Crystal record: NaLiSnO3 (C2)

This crystal was modelled from Na2TiO3 (C2/c) by replacing Ti by Sn, then replacing 50% of the Na by Li in an ordered pattern.

How was it computed?
We optimised the atoms and lattice with plane-wave r2SCAN in our DFT code, keeping the symmetry. We then ran the hybrid HSE06 (VASP) on the result. For comparison we relaxed it with PBEsol (our DFT code).

Computing times, on virtual CPUs of a shared AMD EPYC server
Method | k-points | One run
r2SCAN (our DFT code) | 5×5×5 | 67 s on 1 CPU
PBEsol (our DFT code) | 5×5×5 | 39 s on 1 CPU
mBJ (VASP) | 5×5×5 | not given
MS0 (VASP) | 5×5×5 | not given
HISS (our DFT code) | 3×3×3 | 54 s on 1 CPU
HSE06 (VASP) | 3×3×3 | not given
One run is the wall time to compute the 12-atom cell from scratch, at fixed geometry with those k-points, plus any analysis of its bands, orbitals and charges, which differs between methods.

Where are the atoms?
{"space_group": "C2 (No. 5)", "abc_angstrom": [9.857, 6.586, 5.688], "angles": [90, 119.6, 90], "sites": [["O", "2a", 0, 0.1171, 0], ["O", "2b", 0, 0.8987, 0.5], ["O", "4c", 0.1516, 0.4425, 0.8392], ["O", "4c", 0.1427, 0.5713, 0.3286], ["Li", "4c", 0.1399, 0.061, 0.8287], ["Na", "4c", 0.1673, 0.9114, 0.3176], ["Sn", "2a", 0, 0.4105, 0], ["Sn", "2b", 0, 0.6012, 0.5]]}

What does the calculation predict?
Band gap (eV): r2SCAN gives 2.83, HSE06 gives 3.94, PBEsol gives 2.22
Formation energy (eV/atom): r2SCAN gives −1.865, PBEsol gives −1.747
Volume per atom (Å³): r2SCAN gives 13.38, PBEsol gives 13.47
Mean static permittivity: r2SCAN gives 7.8, PBEsol gives 8.4
Bulk modulus (GPa): PBEsol gives 63
Harmonic-mean electron mass (m_e): r2SCAN gives 0.423, PBEsol gives 0.405

In r2SCAN the gap is direct; the valence edge is mainly O p.

What is known of its stability?
At 0 K, r2SCAN finds no imaginary vibration at the zone centre.